Crystal record: Cs3Fe2F9 (P63/mmc)

The starting structure is Materials Project mp-541662.

Method
VASP relaxed the atoms and the lattice in PBE+U, with PBE PAW potentials (F, Fe_pv, Cs_sv), a 520 eV cutoff, Gaussian smearing of 0.05 eV, U = 5.3 eV on Fe d and 4×4×2 k-points along the computed cell's own vectors. r2SCAN was run once at that geometry, with no U, from the same starting spins. The spins are collinear and spin–orbit coupling is left out, so no moment has an orbital part. An atom's moment is the part within a sphere round it, so the atoms' moments needn't add up to the cell's. In a test, such moments on V to Ni lay typically 0.2 to 0.4 μB from measured ordered moments. In a test, a search of spin orders like the one below ended with antiparallel spins for three in four known antiferromagnets, and with parallel ones for seven in eight ferromagnets.

Computing times, on virtual CPUs of a shared server
Method | k-points | Work | Runs | Total CPU time
PBE+U (VASP) | 4×4×2 | 1 cell of 28 atoms, relaxed | 5 | 3.9 h
r2SCAN (VASP) | 4×4×2 | 1 cell of 28 atoms, fixed geometry | 1 | 2.7 h
A total includes any relaxation, mostly from another method's geometry, and further runs for band edges, spin states, other properties or references, whose cells and meshes can differ.

The PBE+U formation energy is against the pure elements, each relaxed by the same method but with no U on Fe. It includes the fitted corrections of Wang et al. (2021) that the Materials Project uses: −0.462 eV for each F and −2.256 eV for each Fe. In a test on known compounds, such values lay typically 0.05 eV per atom from measured enthalpies, and over 0.18 in one case of ten. It doesn't show whether the crystal is stable against other compounds.

Results
Property | Method and value
Net spin moment of the 28-atom cell | PBE+U gives 20.00 μB, r2SCAN gives 20.00 μB
Formation energy | PBE+U gives −2.899 eV/atom
Volume | PBE+U gives 19.66 Å³ per atom

In PBE+U the state given has parallel spins, and a gap at the computed k-points. Its spins started with sizes of 5 μB on Fe. The crystal was first relaxed from a start with parallel spins, and two other patterns of signs were then tried at that geometry. The first state is the one given. The nearest other had antiparallel spins that cancel, and lay within 1 meV per atom of Fe of it, above or below. So small a difference leaves the true order open. The relaxation kept the symmetry of the atoms and their starting spins. Any distortions of under 0.02 Å were then averaged out.

Structure
The crystal is hexagonal, P63/mmc (No. 194), with a = 6.445 Å, c = 15.303 Å. These and the sites are of the conventional cell, and the computed one has 28 atoms.

Element | Site | Position | Spin moment in PBE+U (μB) | Spin moment in r2SCAN (μB)
F | 6h | 0.1321, 0.2642, 1/4 | 0.10 | 0.13
F | 12k | 0.2992, 0.1496, 0.0961 | 0.12 | 0.15
Fe | 4e | 0, 0, 0.1542 | 4.39 | 4.24
Cs | 2d | 2/3, 1/3, 1/4 | 0.00 | 0.00
Cs | 4f | 1/3, 2/3, 0.0641 | 0.00 | 0.00

Experiment
The measured lattice constant a is 6.347 Å (Dance et al., 1986), while PBE+U gives 6.445 Å. The measured lattice constant c is 14.805 Å (Dance et al., 1986), while PBE+U gives 15.303 Å.